Monoclinic NbVW2Ti4C8 from first principles

This crystal was derived from NbWTi2C4 (R-3m; itself made from WTi3C4 by substitution) by replacing 50% of the Nb by V in an ordered pattern.

Method
r2SCAN: meta-GGA DFT (VASP), gave the structure
PBEsol: plane-wave DFT (VASP), relaxed for itself

Computing times, on virtual CPUs of a shared Intel Xeon server
Method | k-points | One run
r2SCAN (VASP) | 10×6×10 | not given
r2SCAN (GPAW) | 10×6×10 | 49 min on 8 CPUs
PBEsol (VASP) | 10×6×10 | not given
One run is the wall time to compute the 16-atom cell from scratch, at fixed geometry with those k-points, plus any analysis of its bands, orbitals and charges, which differs between methods.

The formation energy's elemental references include diamond-cubic C. The density of states is a broadened average over interpolated bands, and can be 20% or more from the value at the Fermi level itself.

Properties
Property | Method and value
Formation energy (eV/atom) | r2SCAN gives −0.698, PBEsol gives −0.633
Volume per atom (Å³) | r2SCAN gives 10.19, PBEsol gives 9.97
Density of states within 0.4 eV of E_F (states/eV per atom) | r2SCAN gives 0.36, PBEsol gives 0.36

It has no band gap in r2SCAN, and the states at the Fermi level are mainly Ti d, V d and W d.

Stability
At 0 K, the machine-learned potential MACE-MPA-0 finds no imaginary vibration in a supercell of 64 atoms. Its r2SCAN energy of mixing from NbWTi2C4 and VWTi2C4 in the R-3m structure is +7 meV/atom.

Structure
The crystal is monoclinic (C2/m). Its primitive cell in extended XYZ format, in Å:
16
Lattice="1.5308 -2.6514 0 4.584 2.6466 -0.0024 -0.0026 -1.7691 10.064" pbc="T T T"
C 4.55 0.859 6.268
C 3.089 -1.752 6.3
C 1.523 -0.888 8.801
C 4.586 -0.888 8.802
C 4.584 -0.889 1.258
C 1.532 -0.883 1.262
C 1.497 -2.671 3.763
C 3.089 0.016 3.792
Ti 4.578 0.875 2.531
Ti 3.068 -1.764 2.532
Ti 1.517 -2.659 7.531
Ti 3.061 0 7.529
V 4.585 -0.888 5.03
Nb 1.527 -0.886 5.031
W 6.113 -0.006 0.001
W 3.057 -1.77 10.059